Relaxed structures from a DFT study of La on Ge's site in GeSi (F-43m)

They can include metastable forms and reference structures, such as a clean host or a free molecule. Learned potentials proposed many of the starting structures, and made any amorphous part.

A periodic cell (Ge26LaSi27, charge -1), relaxed in r2SCAN:
54
Lattice="-8.3202 0 8.3202 0 8.3202 8.3202 -8.3202 8.3202 0" pbc="T T T"
Ge -2.656 2.661 0.053
Ge -5.572 2.816 2.812
Ge -11.251 8.356 2.979
Si -6.963 7.005 4.125
Si -4.196 4.233 4.189
Si -9.739 9.778 4.185
Ge -0.089 5.504 5.516
Ge -8.353 8.358 5.547
Ge -5.518 11.051 5.545
Ge -8.374 2.781 5.614
Ge -2.81 2.833 5.581
Ge -11.068 5.516 5.56
Ge -5.583 5.638 5.554
Ge -5.632 0.105 5.677
Si -6.942 4.211 6.925
Si -9.716 6.951 6.94
Si -4.16 7.002 6.937
Si -6.942 9.72 6.943
Si -12.503 9.792 7.003
Si -9.761 12.533 7.005
La -7.784 15.676 8.108
Ge -8.334 5.565 8.343
Ge -11.108 8.345 8.321
Ge -8.34 11.106 8.327
Ge -5.4 13.7 8.318
Ge -5.587 2.838 8.368
Ge -2.817 5.618 8.383
Ge -5.549 8.358 8.356
Si -15.414 9.765 9.569
Si -9.714 4.184 9.748
Si -12.522 6.978 9.695
Si -6.94 6.96 9.724
Si -9.725 9.732 9.731
Si -12.508 12.524 9.699
Si -6.967 12.509 9.721
Si -4.167 9.741 9.769
Si -9.922 15.387 9.861
Ge -13.947 8.431 11.022
Ge -11.12 5.585 11.099
Ge -5.547 5.564 11.095
Ge -8.323 8.344 11.123
Ge -16.619 11.113 11.118
Ge -11.123 11.129 11.097
Ge -8.392 13.93 11.088
Si -9.745 6.994 12.509
Si -12.471 9.679 12.462
Si -6.979 9.768 12.523
Si -15.217 12.494 12.51
Si -9.687 12.482 12.484
Si -12.608 15.228 12.646
Ge -11.045 8.425 13.942
Si -14.397 14.365 14.341
Si -12.331 12.322 15.27
Si -9.48 9.583 15.462

A periodic cell (Ge26LaSi27, charge +1), relaxed in r2SCAN:
54
Lattice="-8.3202 0 8.3202 0 8.3202 8.3202 -8.3202 8.3202 0" pbc="T T T"
Ge -2.748 0.348 2.717
Ge -5.569 2.903 2.748
Ge -8.368 5.498 2.94
Si -4.155 4.265 4.14
Si -6.939 7.011 4.153
Si -9.64 9.861 4.202
Ge -5.288 0.073 5.274
Ge -5.561 5.596 5.544
Ge -8.338 8.36 5.546
Ge -8.269 2.662 5.63
Ge -2.764 2.902 5.552
Ge -11.04 5.489 5.578
Si -6.918 4.168 6.912
Si -9.698 6.951 6.928
Si -4.164 7.008 6.922
Si -12.428 9.742 6.884
Si -6.945 9.755 6.925
Si -9.682 12.577 6.976
Ge -5.652 2.643 8.261
Ge -11.024 2.803 8.267
Ge -8.311 5.548 8.299
Ge -13.831 5.595 8.286
Ge -11.085 8.344 8.297
Ge -5.566 8.358 8.314
Ge -8.335 11.123 8.323
Ge -2.963 5.482 8.357
La -8.54 15.479 8.472
Si -15.477 9.586 9.516
Si -4.228 9.863 9.617
Si -9.718 4.214 9.705
Si -12.5 7.015 9.705
Si -6.938 6.95 9.684
Si -9.716 9.732 9.704
Si -12.608 12.31 9.672
Si -6.991 12.581 9.67
Si -10.487 14.791 10.473
Ge -8.283 2.795 11.003
Ge -5.588 5.484 11.022
Ge -13.944 8.421 11.025
Ge -11.087 5.63 11.071
Ge -8.309 8.343 11.071
Ge -11.119 11.067 11.111
Si -12.263 15.089 12.246
Si -6.898 9.741 12.415
Si -9.719 7.015 12.485
Si -12.496 9.676 12.484
Si -15.259 12.465 12.456
Si -9.683 12.327 12.588
Ge -8.299 5.59 13.809
Ge -13.866 11.099 13.845
Ge -11.036 8.424 13.932
Si -14.872 15.242 14.855
Si -12.484 12.469 15.241
Si -9.533 9.614 15.453

A periodic cell (Ge26LaSi27, atomic moments summing to 0.5 μB), relaxed in r2SCAN:
54
Lattice="-8.3202 0 8.3202 0 8.3202 8.3202 -8.3202 8.3202 0" pbc="T T T"
Ge -2.666 0.241 2.651
Ge -5.544 2.859 2.748
Ge -8.331 5.466 2.912
Si -4.15 4.25 4.133
Si -6.937 7.001 4.142
Si -9.641 9.83 4.156
Ge -5.306 0.042 5.296
Ge -2.762 2.86 5.522
Ge -5.556 5.588 5.538
Ge -8.335 8.358 5.534
Ge -8.29 2.679 5.624
Ge -11.066 5.519 5.564
Si -6.923 4.173 6.913
Si -9.705 6.958 6.923
Si -4.157 7.001 6.918
Si -12.455 9.748 6.877
Si -6.934 9.749 6.917
Si -9.678 12.545 6.933
Ge -5.638 2.671 8.279
Ge -11.045 2.818 8.261
Ge -2.926 5.456 8.307
Ge -13.845 5.601 8.281
Ge -8.311 5.564 8.298
Ge -11.095 8.356 8.289
Ge -5.55 8.358 8.316
Ge -8.33 11.116 8.313
La -8.601 15.56 8.561
Si -15.472 9.627 9.527
Si -4.178 9.826 9.63
Si -9.719 4.218 9.7
Si -12.506 7.016 9.698
Si -6.934 6.958 9.691
Si -9.715 9.732 9.702
Si -12.595 12.352 9.679
Si -6.956 12.546 9.669
Si -10.545 14.587 10.52
Ge -8.278 2.816 11.02
Ge -5.571 5.519 11.049
Ge -13.944 8.428 11.024
Ge -11.089 5.635 11.068
Ge -8.303 8.355 11.082
Ge -11.119 11.075 11.109
Si -12.267 15.154 12.254
Si -6.892 9.744 12.447
Si -9.718 7.016 12.486
Si -12.503 9.69 12.486
Si -15.267 12.496 12.453
Si -9.692 12.356 12.584
Ge -8.296 5.6 13.818
Ge -13.87 11.124 13.845
Ge -11.039 8.43 13.927
Si -14.947 15.278 14.924
Si -12.483 12.495 15.248
Si -9.55 9.64 15.453

A periodic cell (Ge26LaSi27, charge -2, atomic moments summing to 0.4 μB), relaxed in r2SCAN:
54
Lattice="-8.3202 0 8.3202 0 8.3202 8.3202 -8.3202 8.3202 0" pbc="T T T"
Ge -2.647 2.648 0.057
Ge -5.583 2.809 2.808
Ge -8.308 11.127 2.818
Ge -11.217 8.331 2.949
Si -6.964 6.999 4.118
Si -4.189 4.224 4.181
Si -9.748 9.78 4.186
Ge -0.103 5.463 5.548
Ge -5.578 5.634 5.548
Ge -8.355 8.357 5.543
Ge -5.508 11.025 5.534
Ge -8.373 2.769 5.618
Ge -2.807 2.831 5.597
Ge -5.635 0.094 5.713
Si -6.942 4.21 6.924
Si -9.722 6.956 6.94
Si -4.151 6.991 6.939
Si -6.944 9.715 6.946
Si -12.516 9.798 6.99
Si -9.772 12.525 7.01
Ge -8.337 5.567 8.343
Ge -11.12 8.352 8.315
Ge -8.349 11.1 8.333
Ge -5.375 13.638 8.315
Ge -5.596 2.828 8.374
Ge -2.807 5.616 8.396
Ge -5.545 8.352 8.357
Si -15.459 9.774 9.564
Si -12.543 6.974 9.671
Si -6.939 6.958 9.731
Si -9.725 9.717 9.731
Si -12.513 12.524 9.698
Si -6.967 12.509 9.71
Si -9.723 4.187 9.753
Si -4.163 9.735 9.775
Si -9.853 15.428 9.781
Ge -13.967 8.432 11.006
Ge -11.129 5.602 11.091
Ge -8.319 8.34 11.137
Ge -11.121 11.123 11.094
Ge -13.867 13.878 11.107
Ge -8.394 13.938 11.065
Si -9.731 6.973 12.523
Si -12.465 9.651 12.452
Si -6.963 9.755 12.539
Si -15.215 12.49 12.534
Si -9.673 12.481 12.475
Si -12.608 15.237 12.65
Ge -11.065 13.831 13.869
Ge -11.027 8.418 13.952
Si -14.412 14.318 14.342
Si -12.314 12.293 15.251
Si -9.448 9.561 15.497
La -15.957 15.698 16.364

A periodic cell (Ge26LaSi27, atomic moments summing to 0.5 μB), relaxed in r2SCAN:
54
Lattice="-8.3202 0 8.3202 0 8.3202 8.3202 -8.3202 8.3202 0" pbc="T T T"
Ge -2.674 0.252 2.678
Ge -5.552 2.862 2.758
Ge -8.342 5.452 2.931
Si -4.156 4.251 4.142
Si -6.944 7.008 4.146
Si -9.644 9.845 4.175
Ge -5.309 0.057 5.319
Ge -2.759 2.877 5.542
Ge -5.562 5.593 5.542
Ge -8.342 8.362 5.543
Ge -8.278 2.675 5.643
Ge -11.069 5.526 5.573
Si -6.923 4.184 6.931
Si -9.711 6.964 6.932
Si -4.161 7.01 6.914
Si -6.935 9.748 6.922
Si -12.455 9.763 6.894
Si -9.668 12.562 6.949
Ge -5.617 2.703 8.303
Ge -11.041 2.808 8.274
Ge -2.906 5.489 8.304
Ge -13.85 5.592 8.292
Ge -8.316 5.575 8.31
Ge -11.104 8.359 8.297
Ge -5.552 8.358 8.323
Ge -8.336 11.109 8.317
La -8.53 15.559 8.627
Si -15.448 9.663 9.554
Si -4.184 9.827 9.644
Si -9.718 4.221 9.708
Si -12.513 7.018 9.705
Si -6.935 6.965 9.702
Si -9.723 9.731 9.709
Si -12.572 12.395 9.698
Si -6.969 12.54 9.676
Si -10.537 14.611 10.513
Ge -8.275 2.828 11.039
Ge -13.946 8.436 11.031
Ge -5.564 5.545 11.068
Ge -11.095 5.635 11.077
Ge -8.31 8.357 11.087
Ge -11.116 11.086 11.115
Si -12.265 15.182 12.274
Si -9.724 7.02 12.493
Si -12.507 9.704 12.488
Si -6.896 9.74 12.454
Si -15.267 12.516 12.463
Si -9.695 12.347 12.614
Ge -8.297 5.615 13.834
Ge -11.046 8.442 13.926
Ge -13.876 11.132 13.853
Si -14.942 15.276 14.931
Si -12.477 12.493 15.259
Si -9.548 9.628 15.461

A periodic cell (Ge26LaSi27, charge -1), relaxed in r2SCAN:
54
Lattice="-8.3202 0 8.3202 0 8.3202 8.3202 -8.3202 8.3202 0" pbc="T T T"
Ge -5.537 2.834 2.724
Ge -8.281 5.605 2.707
Ge -3.002 0.037 2.981
Si -4.141 4.237 4.1
Si -6.927 7.024 4.09
Si -9.702 9.757 4.123
Ge -8.32 2.905 5.415
Ge -2.768 2.839 5.503
Ge -5.531 5.628 5.489
Ge -8.337 8.347 5.518
Ge -5.732 0.066 5.689
Si -6.91 4.233 6.863
Si -9.732 6.969 6.914
Si -4.129 7.018 6.891
Si -6.942 9.747 6.904
Si -12.489 9.783 6.885
Si -9.677 12.543 6.883
Ge -5.47 2.9 8.275
Ge -8.316 5.574 8.281
Ge -2.752 5.6 8.254
Ge -5.554 8.348 8.298
Ge -11.121 8.368 8.278
Ge -8.333 11.132 8.295
La -9.211 16.465 9.175
Si -15.215 9.759 9.457
Si -6.918 12.542 9.637
Si -9.709 4.182 9.666
Si -12.513 6.977 9.662
Si -6.944 6.967 9.695
Si -9.714 9.727 9.676
Si -4.148 9.748 9.665
Si -12.453 12.569 9.733
Si -10.684 14.334 10.661
Ge -8.277 2.767 10.995
Ge -11.078 5.616 11.031
Ge -13.886 8.429 11.003
Ge -5.606 5.561 11.119
Ge -8.318 8.363 11.081
Ge -11.113 11.075 11.07
Si -6.925 9.785 12.44
Si -9.786 12.583 12.404
Si -9.707 6.974 12.47
Si -12.499 9.721 12.46
Si -15.32 12.497 12.478
Si -12.693 15.285 12.662
Ge -11.04 8.429 13.848
Ge -13.873 11.131 13.837
Ge -8.278 5.644 13.887
Ge -11.153 13.884 13.901
Si -9.473 9.746 15.161
Si -12.514 12.496 15.288
Si -15.527 15.505 15.476
Ge -11.022 11.075 16.549
Ge -13.933 13.967 16.553

A periodic cell (Ge26LaSi27, charge -1), relaxed in r2SCAN:
54
Lattice="-8.3202 0 8.3202 0 8.3202 8.3202 -8.3202 8.3202 0" pbc="T T T"
Ge -5.478 5.536 0.058
Ge -2.732 0.163 2.749
Ge -5.527 2.814 2.793
Ge -8.269 5.531 2.851
Si -6.915 7.032 4.145
Si -9.66 9.816 4.141
Si -4.161 4.248 4.158
Ge -2.796 2.816 5.524
Ge -0.067 5.532 5.473
Ge -11.104 5.604 5.537
Ge -8.338 8.374 5.54
Ge -5.548 0.15 5.56
Ge -8.37 2.781 5.614
Ge -5.561 5.61 5.554
Si -6.93 4.197 6.936
Si -9.709 6.974 6.933
Si -4.151 7.03 6.908
Si -6.917 9.746 6.918
Si -9.714 12.492 6.924
Si -12.5 9.81 6.972
Ge -11.03 2.789 8.263
Ge -2.848 5.527 8.253
Ge -8.316 5.586 8.324
Ge -11.102 8.374 8.303
Ge -5.537 8.371 8.339
Ge -8.32 11.109 8.32
La -8.33 15.474 8.329
Ge -5.609 2.782 8.382
Si -15.452 9.629 9.511
Si -9.705 4.198 9.71
Si -12.496 7.033 9.727
Si -6.922 6.97 9.718
Si -9.721 9.747 9.724
Si -4.138 9.805 9.67
Si -12.517 12.511 9.716
Si -6.931 12.499 9.714
Si -10.469 14.589 10.453
Ge -8.255 2.792 11.034
Ge -13.923 8.464 11.038
Ge -11.085 5.612 11.08
Ge -5.519 5.607 11.12
Ge -8.301 8.371 11.102
Ge -11.104 11.139 11.106
Si -15.244 12.52 12.447
Si -9.733 7.033 12.49
Si -12.485 9.741 12.478
Si -6.964 9.8 12.503
Si -9.711 12.502 12.527
Si -12.455 15.364 12.472
Ge -11.045 8.464 13.918
Ge -13.858 11.141 13.856
Si -14.522 14.604 14.508
Si -12.444 12.51 15.248
Si -9.518 9.629 15.448

A periodic cell (Ge63LaSi64, charge -1), relaxed in r2SCAN:
128
Lattice="-11.0936 0 11.0936 0 11.0936 11.0936 -11.0936 11.0936 0" pbc="T T T"
Ge -5.557 2.767 2.799
Ge -2.764 5.537 2.786
Ge -8.319 5.55 2.78
Ge -5.55 8.308 2.764
Ge -11.091 13.86 2.779
Ge -2.893 0.026 2.906
Si -9.713 9.721 4.123
Si -4.157 4.158 4.176
Si -6.935 6.94 4.167
Si -12.489 12.494 4.183
Ge -8.332 8.335 5.533
Ge -11.095 11.084 5.542
Ge -8.308 13.833 5.528
Ge -8.32 2.763 5.558
Ge -5.545 5.548 5.556
Ge -2.76 8.309 5.551
Ge -13.869 13.869 5.581
Ge -11.069 16.611 5.554
Si -6.934 4.161 6.94
Si -9.703 6.936 6.927
Si -4.158 6.941 6.942
Si -12.477 9.697 6.933
Si -6.931 9.707 6.928
Si -15.265 12.472 6.946
Si -9.701 12.467 6.927
Si -12.474 15.261 6.949
Ge -8.32 5.55 8.323
Ge -16.596 8.278 8.316
Ge -11.09 8.312 8.324
Ge -5.543 8.329 8.328
Ge -0.039 8.259 8.272
Ge -13.863 11.085 8.322
Ge -8.316 11.085 8.325
Ge -5.517 13.832 8.322
Ge -16.638 13.869 8.332
Ge -11.089 13.85 8.318
Ge -8.291 16.572 8.311
Ge -13.861 16.653 8.335
Ge -8.343 0.073 8.376
Si -9.697 4.146 9.699
Si -12.469 6.915 9.712
Si -6.925 6.932 9.709
Si -15.236 9.686 9.706
Si -9.699 9.697 9.713
Si -4.138 9.714 9.705
Si -12.473 12.47 9.709
Si -6.919 12.467 9.712
Si -9.695 15.224 9.708
Si -15.246 15.257 9.714
Si -18.018 12.516 9.753
Si -12.491 18.039 9.756
La -10.507 21.24 10.856
Ge -11.082 5.524 11.097
Ge -13.852 8.303 11.101
Ge -8.312 8.309 11.104
Ge -16.629 11.078 11.084
Ge -11.085 11.082 11.101
Ge -5.533 11.082 11.104
Ge -8.309 13.847 11.104
Ge -2.686 13.77 11.101
Ge -19.408 13.891 11.138
Ge -13.863 13.853 11.092
Ge -5.454 16.527 11.107
Ge -16.635 16.637 11.103
Ge -11.086 16.616 11.09
Ge -8.163 19.238 11.088
Ge -13.885 19.427 11.151
Si -20.904 12.515 12.386
Si -12.479 4.146 12.489
Si -15.243 6.915 12.483
Si -9.7 6.917 12.484
Si -18.036 9.714 12.47
Si -12.471 9.696 12.491
Si -6.924 9.7 12.488
Si -15.247 12.467 12.481
Si -9.697 12.468 12.493
Si -4.167 12.488 12.5
Si -12.474 15.237 12.483
Si -6.93 15.242 12.494
Si -18.013 15.264 12.487
Si -15.26 18.01 12.491
Si -9.725 18.024 12.481
Si -12.659 20.898 12.598
Ge -19.462 11.15 13.809
Ge -11.153 19.443 13.849
Ge -11.084 8.301 13.875
Ge -13.858 11.083 13.873
Ge -8.308 11.081 13.882
Ge -16.635 13.854 13.864
Ge -11.086 13.853 13.876
Ge -19.413 16.619 13.876
Ge -13.864 16.619 13.868
Ge -16.638 19.397 13.877
Si -18.022 12.448 15.23
Si -18.02 18.006 15.245
Si -12.469 18.007 15.247
Si -12.463 6.915 15.269
Si -15.249 9.694 15.252
Si -9.694 9.69 15.257
Si -12.469 12.467 15.267
Si -6.926 12.462 15.284
Si -20.803 15.228 15.254
Si -15.24 15.228 15.261
Si -9.701 15.248 15.259
Si -15.316 20.781 15.334
Ge -16.63 11.088 16.639
Ge -16.629 16.618 16.64
Ge -11.091 16.628 16.647
Ge -19.392 19.39 16.625
Ge -13.852 19.39 16.64
Ge -11.075 11.076 16.651
Ge -13.853 13.849 16.658
Ge -16.687 22.154 16.716
Si -12.493 9.725 18.038
Si -15.223 12.443 18.04
Si -9.73 12.502 18.042
Si -18.002 15.201 18.013
Si -12.457 15.233 18.046
Si -20.757 17.998 18.027
Si -15.218 17.993 18.026
Si -18.084 20.761 18.112
Ge -13.85 16.603 19.428
Ge -13.809 11.138 19.474
Ge -11.13 13.829 19.462
Si -19.891 19.901 19.878
Si -15.169 15.153 20.817
Si -17.898 17.882 20.779
Si -12.297 12.337 20.958

A periodic cell (Ge63LaSi64, charge -1), relaxed in r2SCAN:
128
Lattice="-11.0936 0 11.0936 0 11.0936 11.0936 -11.0936 11.0936 0" pbc="T T T"
Ge -5.454 5.443 0.012
Ge -8.144 8.139 0.008
Ge -5.56 2.773 2.792
Ge -8.322 5.55 2.781
Ge -2.763 5.532 2.78
Ge -5.542 8.307 2.77
Ge -11.093 13.862 2.786
Ge -2.895 0.036 2.906
Si -9.714 9.715 4.135
Si -4.159 4.155 4.171
Si -6.935 6.936 4.168
Si -12.492 12.494 4.188
Ge -8.332 8.33 5.539
Ge -2.762 8.306 5.546
Ge -11.095 11.089 5.547
Ge -8.309 13.834 5.531
Ge -11.075 16.611 5.543
Ge -8.318 2.76 5.558
Ge -5.546 5.545 5.554
Ge -13.874 13.874 5.581
Si -6.933 4.155 6.941
Si -9.703 6.927 6.93
Si -4.16 6.936 6.941
Si -12.475 9.695 6.936
Si -6.929 9.7 6.93
Si -15.266 12.467 6.943
Si -9.699 12.466 6.934
Si -12.476 15.261 6.949
Ge -8.326 5.54 8.328
Ge -16.598 8.296 8.318
Ge -11.089 8.31 8.325
Ge -5.545 8.323 8.332
Ge -0.028 8.273 8.269
Ge -13.862 11.088 8.321
Ge -8.314 11.084 8.325
Ge -5.517 13.838 8.327
Ge -16.639 13.865 8.333
Ge -11.089 13.858 8.32
Ge -8.295 16.588 8.306
Ge -13.862 16.654 8.338
Ge -8.341 0.067 8.364
Si -9.704 4.136 9.706
Si -12.47 6.914 9.713
Si -6.931 6.925 9.709
Si -15.233 9.688 9.71
Si -9.698 9.693 9.714
Si -4.142 9.709 9.705
Si -12.473 12.47 9.709
Si -6.919 12.464 9.713
Si -9.692 15.23 9.707
Si -15.248 15.255 9.714
Si -12.486 18.043 9.748
Si -18.025 12.506 9.75
La -10.456 21.243 10.897
Ge -11.085 5.527 11.099
Ge -13.855 8.304 11.102
Ge -8.313 8.308 11.106
Ge -16.629 11.081 11.089
Ge -11.086 11.084 11.099
Ge -5.534 11.082 11.106
Ge -2.676 13.754 11.086
Ge -19.41 13.893 11.144
Ge -13.863 13.858 11.094
Ge -8.309 13.852 11.101
Ge -16.634 16.644 11.102
Ge -11.083 16.625 11.09
Ge -13.875 19.445 11.152
Si -20.891 12.518 12.414
Si -12.479 4.136 12.483
Si -15.241 6.908 12.484
Si -9.702 6.915 12.488
Si -18.024 9.705 12.483
Si -12.471 9.691 12.488
Si -6.923 9.696 12.491
Si -15.245 12.467 12.485
Si -9.695 12.467 12.489
Si -4.168 12.489 12.497
Si -12.472 15.24 12.483
Si -6.931 15.247 12.489
Si -18.007 15.266 12.487
Si -15.25 18.014 12.483
Si -9.726 18.03 12.49
Si -12.651 20.928 12.592
Ge -19.464 11.133 13.815
Ge -11.088 8.303 13.875
Ge -13.858 11.081 13.873
Ge -8.309 11.084 13.879
Ge -16.636 13.858 13.867
Ge -11.086 13.854 13.874
Ge -19.413 16.621 13.88
Ge -13.867 16.624 13.867
Ge -16.631 19.402 13.879
Ge -11.161 19.461 13.851
Si -18.025 12.445 15.227
Si -12.468 18.007 15.243
Si -12.467 6.907 15.262
Si -15.247 9.689 15.254
Si -9.698 9.691 15.251
Si -12.471 12.466 15.265
Si -6.922 12.461 15.278
Si -20.802 15.225 15.257
Si -15.242 15.23 15.262
Si -9.699 15.243 15.261
Si -18.02 18.008 15.251
Si -15.309 20.786 15.328
Ge -16.636 11.083 16.631
Ge -11.079 11.077 16.649
Ge -16.631 16.623 16.644
Ge -11.093 16.628 16.645
Ge -19.403 19.401 16.626
Ge -13.853 19.396 16.637
Ge -13.856 13.854 16.658
Ge -16.683 22.155 16.704
Si -12.498 9.714 18.03
Si -15.24 12.446 18.029
Si -9.728 12.495 18.043
Si -18.004 15.204 18.017
Si -12.458 15.232 18.045
Si -20.773 17.996 18.018
Si -15.221 17.997 18.027
Si -18.078 20.77 18.099
Ge -13.854 16.606 19.428
Ge -13.831 11.125 19.452
Ge -11.135 13.823 19.465
Si -19.877 19.897 19.893
Si -15.169 15.154 20.824
Si -17.898 17.888 20.772
Si -12.314 12.296 20.922

A periodic cell (Ge63LaSi64, charge +1), relaxed in r2SCAN:
128
Lattice="-11.0936 0 11.0936 0 11.0936 11.0936 -11.0936 11.0936 0" pbc="T T T"
Ge -5.516 5.505 0.017
Ge -5.571 2.787 2.794
Ge -2.778 5.544 2.783
Ge -8.325 5.57 2.787
Ge -5.549 8.32 2.78
Ge -2.874 0.152 2.881
Ge -11.104 8.243 2.894
Si -4.168 4.167 4.171
Si -6.938 6.95 4.175
Si -9.703 9.731 4.178
Si -12.451 12.53 4.202
Ge -8.316 2.789 5.541
Ge -0.012 5.507 5.521
Ge -8.328 13.85 5.55
Ge -2.79 2.789 5.574
Ge -11.094 5.494 5.602
Ge -5.553 5.553 5.557
Ge -13.872 8.311 5.57
Ge -8.335 8.318 5.564
Ge -2.775 8.32 5.553
Ge -16.64 11.091 5.552
Ge -11.111 11.087 5.567
Ge -5.555 11.078 5.558
Si -6.937 4.167 6.943
Si -9.716 6.922 6.948
Si -4.169 6.949 6.941
Si -6.945 9.704 6.949
Si -15.259 12.473 6.945
Si -9.715 12.473 6.944
Si -12.485 9.695 6.954
Si -12.484 15.261 6.953
Ge -8.206 0.14 8.213
Ge -5.535 2.791 8.322
Ge -13.868 5.533 8.335
Ge -8.329 5.54 8.334
Ge -2.782 5.57 8.329
Ge -16.634 8.309 8.334
Ge -11.099 8.308 8.336
Ge -5.559 8.317 8.339
Ge -13.875 11.087 8.329
Ge -8.332 11.089 8.336
Ge -5.544 13.849 8.332
Ge -11.11 13.855 8.329
Ge -8.32 16.6 8.323
Si -9.71 4.145 9.716
Si -12.483 6.92 9.721
Si -6.945 6.923 9.72
Si -15.251 9.697 9.719
Si -9.714 9.697 9.718
Si -4.173 9.731 9.706
Si -18.001 12.524 9.745
Si -12.488 12.466 9.719
Si -6.94 12.473 9.717
Si -9.71 15.226 9.713
Si -15.249 15.26 9.721
Si -12.461 18.025 9.739
Ge -11.101 5.529 11.105
Ge -2.887 8.247 11.107
Ge -19.321 8.259 11.096
Ge -13.87 8.308 11.104
Ge -8.332 8.309 11.105
Ge -16.639 11.087 11.096
Ge -11.1 11.083 11.104
Ge -5.563 11.088 11.114
Ge -19.467 13.832 11.128
Ge -13.875 13.855 11.098
Ge -8.325 13.854 11.113
Ge -16.691 16.589 11.099
Ge -11.101 16.605 11.106
La -11.13 21.129 11.148
Si -20.915 12.392 12.39
Si -12.491 4.148 12.495
Si -15.257 6.927 12.491
Si -9.716 6.919 12.489
Si -18.028 9.73 12.504
Si -12.486 9.697 12.489
Si -6.949 9.696 12.49
Si -15.261 12.473 12.491
Si -9.715 12.467 12.491
Si -4.197 12.528 12.457
Si -18.063 15.211 12.492
Si -12.492 15.227 12.498
Si -6.95 15.26 12.49
Si -15.323 17.942 12.514
Si -9.734 18.025 12.465
Si -13.052 20.393 13.057
Ge -19.451 11.135 13.849
Ge -22.165 13.845 13.836
Ge -11.098 8.311 13.872
Ge -5.565 8.31 13.874
Ge -13.868 11.09 13.871
Ge -8.326 11.087 13.879
Ge -16.658 13.848 13.879
Ge -11.093 13.855 13.881
Ge -19.422 16.627 13.874
Ge -13.883 16.599 13.888
Si -20.803 15.222 15.242
Si -12.486 6.929 15.26
Si -15.254 9.708 15.259
Si -9.714 9.698 15.257
Si -18.034 12.457 15.267
Si -12.488 12.472 15.265
Si -6.941 12.471 15.264
Si -15.271 15.22 15.277
Si -9.714 15.259 15.254
Si -12.511 17.941 15.331
Si -18.034 18.01 15.262
Si -15.274 20.781 15.278
Ge -8.328 8.309 16.64
Ge -11.09 11.09 16.643
Ge -13.873 13.848 16.663
Ge -16.647 16.629 16.651
Si -12.499 9.731 18.032
Si -15.263 12.456 18.037
Si -9.739 12.524 18.008
Si -18.023 15.223 18.028
Si -20.783 17.952 17.984
Si -15.257 18.009 18.04
Si -18.001 20.777 18.007
Si -12.487 15.21 18.07
Ge -11.093 8.262 19.328
Ge -13.845 11.135 19.455
Ge -11.123 13.83 19.474
Si -20.31 20.48 20.315
Si -15.236 15.221 20.808
Si -17.979 17.949 20.786
Si -12.384 12.386 20.92
Ge -13.83 13.841 22.169

A periodic cell (Ge63LaSi64, atomic moments summing to 0.5 μB), relaxed in r2SCAN:
128
Lattice="-11.0936 0 11.0936 0 11.0936 11.0936 -11.0936 11.0936 0" pbc="T T T"
Ge -5.538 5.541 0.003
Ge -2.747 0.154 2.748
Ge -5.551 2.786 2.776
Ge -8.32 5.573 2.771
Ge -11.095 8.215 2.909
Si -4.156 4.172 4.157
Si -6.93 6.948 4.161
Si -9.696 9.726 4.165
Si -12.431 12.536 4.174
Ge -8.3 2.782 5.522
Ge -0.002 5.54 5.537
Ge -5.544 5.555 5.546
Ge -8.325 13.858 5.545
Ge -2.775 2.786 5.551
Ge -13.856 8.3 5.569
Ge -8.329 8.313 5.552
Ge -11.103 11.087 5.553
Ge -5.554 11.08 5.556
Si -6.926 4.163 6.928
Si -9.707 6.915 6.939
Si -4.159 6.949 6.931
Si -12.477 9.696 6.948
Si -6.94 9.696 6.942
Si -15.246 12.464 6.916
Si -9.711 12.475 6.936
Si -12.479 15.264 6.939
Ge -8.152 0.088 8.154
Ge -5.52 2.782 8.302
Ge -8.32 5.535 8.323
Ge -2.77 5.572 8.32
Ge -11.09 8.307 8.326
Ge -5.55 8.314 8.332
Ge -13.867 11.09 8.321
Ge -8.322 11.091 8.322
Ge -11.101 13.863 8.32
Ge -5.543 13.858 8.326
Ge -8.322 16.625 8.324
Si -9.703 4.138 9.705
Si -12.476 6.92 9.711
Si -6.938 6.916 9.71
Si -15.251 9.7 9.706
Si -9.704 9.699 9.705
Si -4.163 9.726 9.699
Si -17.999 12.508 9.705
Si -12.478 12.471 9.709
Si -6.935 12.475 9.711
Si -9.708 15.24 9.709
Si -15.24 15.254 9.701
Si -12.453 18.04 9.717
Ge -11.092 5.528 11.094
Ge -2.912 8.21 11.097
Ge -19.386 8.336 11.059
Ge -13.864 8.314 11.091
Ge -8.325 8.308 11.092
Ge -16.642 11.088 11.085
Ge -11.093 11.082 11.095
Ge -5.552 11.089 11.104
Ge -19.472 13.802 11.105
Ge -13.87 13.856 11.091
Ge -8.319 13.864 11.102
Ge -16.705 16.556 11.084
Ge -11.099 16.622 11.1
La -11.392 21.137 11.376
Si -20.931 12.383 12.381
Si -4.173 12.537 12.432
Si -12.485 4.151 12.486
Si -15.254 6.937 12.482
Si -9.709 6.92 12.478
Si -18.036 9.725 12.489
Si -12.481 9.699 12.482
Si -6.945 9.697 12.478
Si -15.258 12.469 12.48
Si -9.707 12.471 12.479
Si -18.075 15.182 12.475
Si -12.485 15.232 12.488
Si -6.939 15.263 12.481
Si -15.345 17.913 12.497
Si -9.718 18.041 12.454
Si -13.317 20.077 13.316
Ge -19.448 11.137 13.835
Ge -22.137 13.869 13.836
Ge -13.862 5.553 13.864
Ge -16.641 8.33 13.862
Ge -11.09 8.315 13.865
Ge -5.568 8.3 13.858
Ge -13.866 11.089 13.867
Ge -8.319 11.09 13.869
Ge -16.657 13.839 13.871
Ge -11.088 13.856 13.872
Ge -19.411 16.625 13.858
Ge -13.882 16.595 13.885
Si -6.914 12.464 15.248
Si -9.699 15.255 15.242
Si -15.163 20.762 15.165
Si -12.48 6.938 15.255
Si -15.255 9.709 15.256
Si -9.704 9.7 15.253
Si -18.037 12.455 15.262
Si -12.478 12.469 15.259
Si -15.267 15.213 15.27
Si -20.795 15.253 15.251
Si -12.493 17.917 15.344
Si -18.033 18.008 15.256
Ge -13.86 8.331 16.643
Ge -11.084 11.088 16.644
Ge -16.643 16.625 16.646
Ge -19.411 19.406 16.639
Ge -16.568 22.158 16.57
Ge -13.869 13.839 16.659
Ge -11.082 16.558 16.704
Si -17.941 20.783 17.943
Si -12.487 9.725 18.039
Si -15.259 12.455 18.039
Si -9.703 12.508 18.001
Si -18.029 15.235 18.03
Si -20.793 18 18.017
Si -15.254 18.009 18.035
Si -12.474 15.186 18.075
Ge -11.055 8.335 19.387
Ge -13.857 16.625 19.413
Ge -16.637 19.406 19.413
Ge -13.832 11.137 19.452
Ge -11.104 13.806 19.471
Si -20.515 20.796 20.518
Si -15.252 15.255 20.797
Si -18.016 18.002 20.795
Si -12.38 12.392 20.931
Ge -13.838 13.873 22.138
